Relaxed structures: AgTlI2

Biaxial strain was applied to AgTlI2 in the (001) plane. Positive strain is tensile. The atoms and the rest of the lattice relaxed, so that the only stress is the imposed one.

AgTlI2 (I4/mcm), relaxed in PBEsol (VASP):
{"group": "I4/mcm", "cell": {"a": 8.206, "c": 7.574}, "sites": [["Ag", "4b", 0, 0.5, 0.25], ["I", "8h", 0.1808, 0.3192, 0.5], ["Tl", "4a", 0, 0, 0.25]]}

AgTlI2 (I4/mcm), -1% biaxial strain in the (001) plane, relaxed in PBEsol (VASP):
{"group": "I4/mcm", "cell": {"a": 8.124, "c": 7.646}, "sites": [["Ag", "4b", 0, 0.5, 0.25], ["I", "8h", 0.1812, 0.3188, 0.5], ["Tl", "4a", 0, 0, 0.25]]}

AgTlI2 (I4/mcm), -0.5% biaxial strain in the (001) plane, relaxed in PBEsol (VASP):
{"group": "I4/mcm", "cell": {"a": 8.165, "c": 7.609}, "sites": [["Ag", "4b", 0, 0.5, 0.25], ["I", "8h", 0.181, 0.319, 0.5], ["Tl", "4a", 0, 0, 0.25]]}

AgTlI2 (I4/mcm), +0.5% biaxial strain in the (001) plane, relaxed in PBEsol (VASP):
{"group": "I4/mcm", "cell": {"a": 8.247, "c": 7.539}, "sites": [["Ag", "4b", 0, 0.5, 0.25], ["I", "8h", 0.1806, 0.3194, 0.5], ["Tl", "4a", 0, 0, 0.25]]}

AgTlI2 (I4/mcm), +1% biaxial strain in the (001) plane, relaxed in PBEsol (VASP):
{"group": "I4/mcm", "cell": {"a": 8.288, "c": 7.503}, "sites": [["Ag", "4b", 0, 0.5, 0.25], ["I", "8h", 0.1804, 0.3196, 0.5], ["Tl", "4a", 0, 0, 0.25]]}

AgTlI2 (I4/mcm), +1% biaxial strain in the (001) plane, other dimensions held, relaxed in PBEsol (VASP):
{"group": "I4/mcm", "cell": {"a": 8.288, "c": 7.574}, "sites": [["Ag", "4b", 0, 0.5, 0.25], ["I", "8h", 0.1796, 0.3204, 0.5], ["Tl", "4a", 0, 0, 0.25]]}
